RuIr4Ni (Amm2)

This crystal was built from RuCo4Ni (Amm2; itself made from Co by substitution) by replacing Co by Ir.

Structure relaxed by PBEsol in the program VASP. Relaxed separately: the machine-learned potential SevenNet-l3i5.

Computing times, on virtual CPUs of a shared Intel Xeon server
Method | k-points | One run
PBEsol (VASP) | 15×10×15 | 2.3 min on 8 CPUs
r2SCAN (VASP) | 15×10×15 | 7.9 min on 6 CPUs
SevenNet-l3i5 | n/a | under 1 s on 1 CPU
One run is the wall time to compute the 6-atom cell from scratch, at fixed geometry with those k-points, plus any analysis of its bands, orbitals and charges, which differs between methods.

The properties listed below are for a state with no moment on Ni. The density of states is a broadened average over interpolated bands, and can be 20% or more from the value at the Fermi level itself.

data_RuIr4Ni
_symmetry_space_group_name_H-M 'Amm2'
_symmetry_Int_Tables_number 38
_cell_length_a 4.302
_cell_length_b 2.705
_cell_length_c 13.897
_cell_angle_alpha 90
_cell_angle_beta 90
_cell_angle_gamma 90
loop_
_atom_site_label
_atom_site_fract_x
_atom_site_fract_y
_atom_site_fract_z
Ir1 0 0 0.8848
Ir2 0.5 0 0.444
Ir3 0 0 0.2237
Ir4 0 0 0.5575
Ni1 0.5 0 0.7775
Ru1 0.5 0 0.1126

Property | Method and value
Formation energy (eV/atom) | PBEsol gives 0.038, SevenNet-l3i5 gives 0.016
Volume per atom (Å³) | PBEsol gives 13.47, SevenNet-l3i5 gives 14.08
Bulk modulus (GPa) | SevenNet-l3i5 gives 301
Density of states at E_F (states/eV per atom) | PBEsol gives 1.30

It has no band gap in PBEsol, and the states at the Fermi level are mainly Ir d and Ni d.

At 0 K, SevenNet-l3i5 finds no imaginary vibration in a supercell of 48 atoms. In PBEsol it is unstable against its elements.